Computed properties of HgMg2S3 (P63mc)

This crystal was derived from HgZn2S3 (P63mc; itself made from ZnS by substitution) by replacing Zn by Mg.

We optimised the atoms and lattice with plane-wave PBE in VASP, keeping the symmetry. We then ran the hybrid PBE0@PBE (GPAW) on the result. For comparison we relaxed it with the machine-learned potential MACE-MPA-0.

Computing times, on virtual CPUs of a shared server
Method | k-points | One run
PBE (VASP) | 8×8×2 | not given
GLLB-SC (GPAW) | 8×8×2 | 3.1 min on 2 CPUs
PBE0@PBE (GPAW) | 4×4×1 | 95 s on 4 CPUs
MACE-MPA-0 | n/a | under 1 s on 1 CPU
One run is the wall time to compute the 12-atom cell from scratch, at fixed geometry with those k-points, plus any analysis of its bands, orbitals and charges, which differs between methods.

Spin-orbit coupling is left out of the properties listed below, though the crystal holds Hg. The formation energy's elemental references include the S8 molecule.

{"space_group": "P63mc (No. 186)", "abc_angstrom": [4.102, 4.102, 20.034], "angles": [90, 90, 120], "sites": [["S", "2b", 0.6667, 0.3333, 0.4578], ["S", "2b", 0.3333, 0.6667, 0.2978], ["S", "2a", 0, 0, 0.1195], ["Mg", "2b", 0.6667, 0.3333, 0.3345], ["Mg", "2a", 0, 0, 0.4963], ["Hg", "2b", 0.3333, 0.6667, 0.1691]]}

Property | Method and value
Band gap (eV) | PBE gives 1.11, PBE0@PBE gives 2.73
Formation energy (eV/atom) | PBE gives −0.975, MACE-MPA-0 gives −0.983
Volume per atom (Å³) | PBE gives 24.32, MACE-MPA-0 gives 24.54
Bulk modulus (GPa) | MACE-MPA-0 gives 54
Harmonic-mean electron mass (m_e) | PBE gives 0.171
Harmonic-mean hole mass (m_e) | PBE gives 0.51

In PBE the gap is direct; the valence edge is mainly S p; the conduction edge is mainly Hg s and S s. Local-orbital PBE+D3 in the program SIESTA disagrees on the formation energy, giving −1.232 eV/atom.

At 0 K, MACE-MPA-0 finds no imaginary vibration in a supercell of 48 atoms.